Relaxed structures: HfNF

A uniaxial stress strained HfNF along [111]. Positive strain is tensile. The atoms and the rest of the lattice relaxed, so that the only stress is the imposed one.

HfNF (F-43m), relaxed in PBEsol:
{"group": "F-43m", "cell": {"a": 5.126}, "sites": [["F", "4d", 0.25, 0.25, 0.75], ["Hf", "4a", 0, 0, 0], ["N", "4c", 0.25, 0.25, 0.25]]}

HfNF (F-43m), -1.2% uniaxial strain along [111], relaxed in PBEsol:
{"group": "R3m", "cell": {"a": 3.642, "c": 8.772}, "sites": [["F", "3a", 0, 0, 0.7484], ["Hf", "3a", 0, 0, 0.0011], ["N", "3a", 0, 0, 0.2505]]}

HfNF (F-43m), -2.4% uniaxial strain along [111], relaxed in PBEsol:
{"group": "R3m", "cell": {"a": 3.661, "c": 8.666}, "sites": [["F", "3a", 0, 0, 0.7467], ["Hf", "3a", 0, 0, 0.0021], ["N", "3a", 0, 0, 0.2512]]}

HfNF (F-43m), -3.6% uniaxial strain along [111], relaxed in PBEsol:
{"group": "R3m", "cell": {"a": 3.679, "c": 8.559}, "sites": [["F", "3a", 0, 0, 0.745], ["Hf", "3a", 0, 0, 0.0029], ["N", "3a", 0, 0, 0.2521]]}

HfNF (F-43m), -3.6% uniaxial strain along [111], other dimensions held, relaxed in PBEsol:
{"group": "R3m", "cell": {"a": 3.625, "c": 8.559}, "sites": [["F", "3a", 0, 0, 0.7464], ["Hf", "3a", 0, 0, 0.0019], ["N", "3a", 0, 0, 0.2517]]}
